Crystal record: Cs2AsOF5 (I4mm)

Cs2AsOF5 was built from Cs2VOF5 (I4mm) by replacing V by As.

How was it computed?
Our DFT code relaxed the cell in r2SCAN, with our DFT code's soft PAW datasets, plane waves to 500 eV, Gaussian smearing of 0.02 eV. That geometry also served for the hybrid HSE06 (VASP). A copy was also relaxed with PBEsol (our DFT code).

Computing times, on virtual CPUs of a shared AMD EPYC server
Method | k-points | One run
r2SCAN (our DFT code) | 5×5×5 | 37 s on 1 CPU
PBEsol (our DFT code) | 5×5×5 | 21 s on 1 CPU
r2SCAN+D3(BJ)-ATM (our DFT code) | 5×5×5 | 15 s on 1 CPU
HLE17 (VASP) | 5×5×5 | not given
HSE06 (VASP) | 3×3×3 | not given
DD-RSH-CAM+SOC (our DFT code) | 3×3×3 | 4.7 min on 2 CPUs
HSE06+BSE (VASP) | 5×5×5 | not given
One run is the wall time to compute the 9-atom cell from scratch, at fixed geometry with those k-points, plus any analysis of its bands, orbitals and charges, which differs between methods. One run of DD-RSH-CAM+SOC (our DFT code) leaves out the run for its permittivity. The time of a method with +BSE in its name includes its semilocal bands and screening, but not the run whose gap it borrows.

What does the calculation predict?
Property | r2SCAN | HSE06 | PBEsol
Band gap (eV) | 4.21 | 5.39 | 3.42
Formation energy (eV/atom) | −2.563 | n/a | −2.401
Volume per atom (Å³) | 20.45 | n/a | 20.24
Mean static permittivity | 5.1 | n/a | 5.9
Bulk modulus (GPa) | n/a | n/a | 17
Harmonic-mean electron mass (m_e) | 0.801 | n/a | 0.860

In r2SCAN the gap is nearly direct; the valence edge is mainly O p; the conduction edge is mainly Cs s, As s and F p. HLE17 in the program VASP disagrees on the harmonic-mean electron mass, giving 1.685 m_e. The hybrid DD-RSH-CAM+SOC in our DFT code disagrees on the band gap, giving 9.28 eV. Excitons were added by the Bethe-Salpeter equation (HSE06+BSE, in VASP), on r2SCAN bands moved rigidly to the gap of HSE06. In tests, such excitons' binding energies lay 10 to 90% above those of published calculations. The ions are held still. In a polar crystal their screening weakens the real binding, at times severalfold if it is well under 1 eV. HSE06's gap is often 1 to 3 eV too narrow in a wide-gap crystal, and about 1 eV in a thin film, which puts the excitons too low by as much, and an index up to 15% too high. In HSE06+BSE, the lowest direct exciton's binding energy is 3.06 eV and the lowest bright exciton's energy is 2.38 eV. The binding energy counts from the smallest direct gap, and that exciton is bright.

What is known of its stability?
At 0 K, r2SCAN finds no imaginary vibration at the zone centre.

Where are the atoms?
The crystal is tetragonal (I4mm). Its primitive cell in extended XYZ format, in Å:
9
Lattice="-3.1232 3.1232 4.7181 3.1232 -3.1232 4.7181 3.1232 3.1232 -4.7181" pbc="T T T"
O 0 0 0.612
F 0 0 4.087
F 1.269 1.269 2.481
F -1.269 1.269 2.481
F 1.854 1.854 -2.237
F 1.269 -1.269 2.481
As 0 0 2.269
Cs 0 3.123 0.044
Cs 3.123 0 0.044